Magnetic moments of PdNiPt2O6 (Cmmm)

The starting structure is that of MgPt3O6 (Cmmm), with Mg replaced by Ni, and the Pt on one of its sites replaced by Pd.

Method
VASP relaxed the atoms and the lattice in PBE+U, with PBE PAW potentials (O, Ni_pv, Pd, Pt), a 520 eV cutoff, Gaussian smearing of 0.05 eV, U = 6.2 eV on Ni d and 4×4×4 k-points along the computed cell's own vectors. r2SCAN was run once at that geometry, with no U, from the same starting spins. The spins are collinear and spin–orbit coupling is left out, so no moment has an orbital part. An atom's moment is the part within a sphere round it, so the atoms' moments needn't add up to the cell's. In a test, such moments on V to Ni lay typically 0.2 to 0.4 μB from measured ordered moments. In a test, a search of spin orders like the one below ended with antiparallel spins for three in four known antiferromagnets, and with parallel ones for seven in eight ferromagnets.

Computing times, on virtual CPUs of a shared Intel Xeon server
Method | k-points | Work | Runs | Total CPU time
PBE+U (VASP) | 4×4×4 | 1 cell of 20 atoms, relaxed | 8 | 1.9 h
r2SCAN (VASP) | 4×4×4 | 1 cell of 20 atoms, fixed geometry | 1 | 32 min
A total includes any relaxation, mostly from another method's geometry, and further runs for band edges, spin states, other properties or references, whose cells and meshes can differ.

The PBE+U formation energy is against the pure elements, each relaxed by the same method but with no U on Ni. It includes the fitted corrections of Wang et al. (2021) that the Materials Project uses: −0.687 eV for each O and −2.541 eV for each Ni. In a test on known compounds, such values lay typically 0.05 eV per atom from measured enthalpies, and over 0.18 in one case of ten. It doesn't show whether the crystal is stable against other compounds.

Structure
The crystal is orthorhombic (Cmmm). Its 20-atom cell in POSCAR format:
PdNiPt2O6
1.0
0 0 6.3716
-3.5927 4.9866 -3.1858
-3.5927 -4.9866 3.1858
O Ni Pd Pt
12 2 2 4
Direct
0.1275 0.3379 0.083
0.8725 0.6621 0.917
0.8725 0.083 0.3379
0.1275 0.917 0.6621
0.1035 0.3535 0.6465
0.3965 0.6465 0.3535
0.6275 0.3379 0.083
0.3725 0.6621 0.917
0.3725 0.083 0.3379
0.6275 0.917 0.6621
0.6035 0.3535 0.6465
0.8965 0.6465 0.3535
0 0.5 0.5
0.5 0.5 0.5
0 0 0
0.5 0 0
0.5 0 0.5
0 0.5 0
0 0 0.5
0.5 0.5 0

Spin moments in μB, in the same order of atoms:
PBE+U: 0.01 0.01 0.01 0.01 0.00 0.00 −0.01 −0.01 −0.01 −0.01 0.00 0.00 1.80 −1.80 0.00 0.00 0.00 0.00 0.00 0.00
r2SCAN: 0.01 0.01 0.01 0.01 0.00 0.00 −0.01 −0.01 −0.01 −0.01 0.00 0.00 1.69 −1.69 0.00 0.00 0.00 0.00 0.00 0.00

Results
Net spin moment of the 20-atom cell: PBE+U gives 0.00 μB, r2SCAN gives 0.00 μB
Formation energy: PBE+U gives −1.033 eV/atom
Volume: PBE+U gives 11.41 Å³ per atom

In PBE+U the state given has antiparallel spins that cancel, and a gap at the computed k-points. Its spins started with sizes of 3 μB on Ni. The cell was doubled to hold this order. The crystal was first relaxed from a start with parallel spins, and two other patterns of signs were then tried at that geometry. The lower lay 5 meV per atom of Ni below the first state, so it was relaxed in its turn and is the one given. The first had parallel spins, with a net moment of 4.00 μB for this cell. So small a difference leaves the true order open. The relaxation kept the symmetry of the atoms and their starting spins. Any distortions of under 0.02 Å were then averaged out.